Relaxed structures: Ni3Sn

Films of Ni3Sn with (0001) faces were cut to different thicknesses. Each has the bulk's composition, and bare surfaces. The in-plane lattice was held at the bulk's, and all atoms relaxed.

The (0001) surface of Ni3Sn (P63/mmc), 4.2 Å film, relaxed in r2SCAN (VASP):
8
Lattice="5.2502 0 0 -2.6251 4.5468 0 0 0 15.0966" pbc="T T F"
Sn 2.625 1.516 6.25
Ni 0 1.528 6.613
Ni -1.302 3.783 6.613
Ni 1.302 3.783 6.613
Ni 1.323 0.764 8.483
Ni 3.927 0.764 8.483
Ni 2.625 3.019 8.483
Sn 0 3.031 8.846

The (0001) surface of Ni3Sn (P63/mmc), 6.3 Å film, relaxed in r2SCAN (VASP):
12
Lattice="5.2502 0 0 -2.6251 4.5468 0 0 0 17.1933" pbc="T T F"
Sn 2.625 1.516 6.328
Ni 0 1.463 6.57
Ni -1.358 3.815 6.57
Ni 1.358 3.815 6.57
Ni 1.284 0.741 8.597
Ni 3.967 0.741 8.597
Sn 0 3.031 8.597
Ni 2.625 3.065 8.597
Ni 0 1.463 10.623
Ni -1.358 3.815 10.623
Ni 1.358 3.815 10.623
Sn 2.625 1.516 10.865

The (0001) surface of Ni3Sn (P63/mmc), 8.4 Å film, relaxed in r2SCAN (VASP):
16
Lattice="5.2502 0 0 -2.6251 4.5468 0 0 0 19.2899" pbc="T T F"
Sn 2.625 1.516 6.307
Ni 0 1.491 6.564
Ni -1.334 3.802 6.564
Ni 1.334 3.802 6.564
Ni 1.26 0.727 8.566
Ni 3.99 0.727 8.566
Sn 0 3.031 8.648
Ni 2.625 3.092 8.566
Sn 2.625 1.516 10.642
Ni 0 1.455 10.723
Ni -1.365 3.819 10.723
Ni 1.365 3.819 10.723
Ni 1.291 0.745 12.726
Ni 3.959 0.745 12.726
Ni 2.625 3.056 12.726
Sn 0 3.031 12.983
